Triclinic Ge6H16O4P2 from first principles

Ge6H16O4P2 was modelled from C6H16O4P2 (P-1) by replacing C by Sn, then replacing Sn by Ge.

Method
rVV10: plane-wave DFT (our DFT code), gave the structure
HSE06+D3(BJ): hybrid DFT (VASP), at the rVV10 geometry
SevenNet-l3i5+D3(BJ): machine-learned potential, relaxed for itself

Computing times, on virtual CPUs of a shared AMD EPYC server
Method | k-points | One run
rVV10 (our DFT code) | 4×3×2 | 36 s on 1 CPU
r2SCAN+D3(BJ) (GPAW) | 4×3×2 | not given
DD-r2SCANH (our DFT code) | 2×2×1 | 67 s on 1 CPU
HSE06+D3(BJ) (VASP) | 3×2×2 | not given
SevenNet-l3i5+D3(BJ) | n/a | 1.1 s on 1 CPU
One run is the wall time to compute the 28-atom cell from scratch, at fixed geometry with those k-points, plus any analysis of its bands, orbitals and charges, which differs between methods. One run of DD-r2SCANH (our DFT code) leaves out the run for its permittivity. Semilocal runs correct the energies, forces and stresses of HSE06+D3(BJ) (VASP) for a coarse k-mesh, and a single run's time leaves them out.

An atom moved by 0.9 Å as the cell relaxed, so its bonds may not be those that it was built with. The formation energy's elemental references include orthorhombic P. The HSE06+D3(BJ) k-mesh is coarse, which can put its gap about 0.05 eV off.

Structure
Triclinic, P-1 (No. 2), with a = 5.132 Å, b = 7.080 Å, c = 10.759 Å, α = 78.6°, β = 78.6°, γ = 81.1°
H 2i (0.042, 0.779, 0.0411), 2i (0.033, 0.017, 0.1264), 2i (0.283, 0.270, 0.6500), 2i (0.686, 0.541, 0.1740), 2i (0.460, 0.358, 0.0481), 2i (0.497, 0.023, 0.1952), 2i (0.686, 0.108, 0.3731), 2i (0.295, 0.751, 0.4322)
Ge 2i (0.127, 0.390, 0.7523), 2i (0.323, 0.218, 0.1622), 2i (0.875, 0.152, 0.4565)
O 2i (0.079, 0.775, 0.1297), 2i (0.028, 0.162, 0.1106)
P 2i (0.179, 0.371, 0.3433)

Stability
At 0 K, rVV10 finds no imaginary vibration at the zone centre.

Properties
Property | Method and value
Band gap (eV) | rVV10 gives 2.92, HSE06+D3(BJ) gives 4.14
Formation energy (eV/atom) | rVV10 gives −0.312, SevenNet-l3i5+D3(BJ) gives −0.293
Volume per atom (Å³) | rVV10 gives 13.32, SevenNet-l3i5+D3(BJ) gives 12.35
Bulk modulus (GPa) | rVV10 gives 13, SevenNet-l3i5+D3(BJ) gives 19

In rVV10 the gap is indirect. The hybrid DD-r2SCANH in our DFT code disagrees on the band gap, giving 5.21 eV.